Relaxed structures: KSbSe2

Films of KSbSe2 with (001) faces were cut to different thicknesses. Each has the bulk's composition, and bare surfaces. The in-plane lattice was held at the bulk's, and all atoms relaxed.

The (001) surface of KSbSe2 (P2/c), 6.3 Å film, relaxed in PBE:
8
Lattice="6.683 0 0 0 6.6296 0 0 0 16.4039" pbc="T T F"
Se 0.264 5.431 6.461
K 3.64 4.896 6.634
Sb 6.681 1.257 6.839
Se 3.996 1.522 6.89
Se 0.094 1.522 9.514
Sb 4.092 1.257 9.565
K 0.451 4.896 9.77
Se 3.826 5.431 9.942

The (001) surface of KSbSe2 (P2/c), 12.5 Å film, relaxed in PBE:
16
Lattice="6.683 0 0 0 6.6296 0 0 0 22.6544" pbc="T T F"
Se 0.2 5.485 6.431
K 3.576 4.919 6.484
Sb 6.571 1.309 6.864
Se 3.955 1.534 6.977
Se 6.676 1.523 9.594
K 0.351 4.892 9.66
Sb 4.038 1.316 9.787
Se 3.702 5.388 9.886
Se 4.479 1.241 12.769
Sb 4.142 5.314 12.868
K 1.146 1.738 12.994
Se 1.505 5.106 13.06
Se 4.226 5.096 15.677
Sb 1.609 5.32 15.79
Se 1.297 1.145 16.224
K 4.604 1.71 16.171

The (001) surface of KSbSe2 (P2/c), 18.8 Å film, relaxed in PBE:
24
Lattice="6.683 0 0 0 6.6296 0 0 0 28.9049" pbc="T T F"
K 3.616 4.847 6.495
Se 0.242 5.423 6.486
Sb 6.602 1.255 6.849
Se 3.984 1.465 6.933
Se 0 1.539 9.574
Sb 4.049 1.301 9.749
K 0.402 4.912 9.75
Se 3.749 5.367 9.892
Se 4.392 1.264 12.728
K 1.069 1.775 12.895
Sb 4.003 5.326 12.85
Se 1.42 5.151 13.143
Se 4.168 5.151 15.762
K 4.519 1.775 16.009
Sb 1.585 5.326 16.055
Se 1.195 1.264 16.177
Se 1.838 5.367 19.013
Sb 1.539 1.301 19.156
K 5.185 4.912 19.155
Se 5.588 1.539 19.33
Se 1.604 1.465 21.972
Sb 5.669 1.255 22.056
K 1.972 4.847 22.41
Se 5.346 5.423 22.419
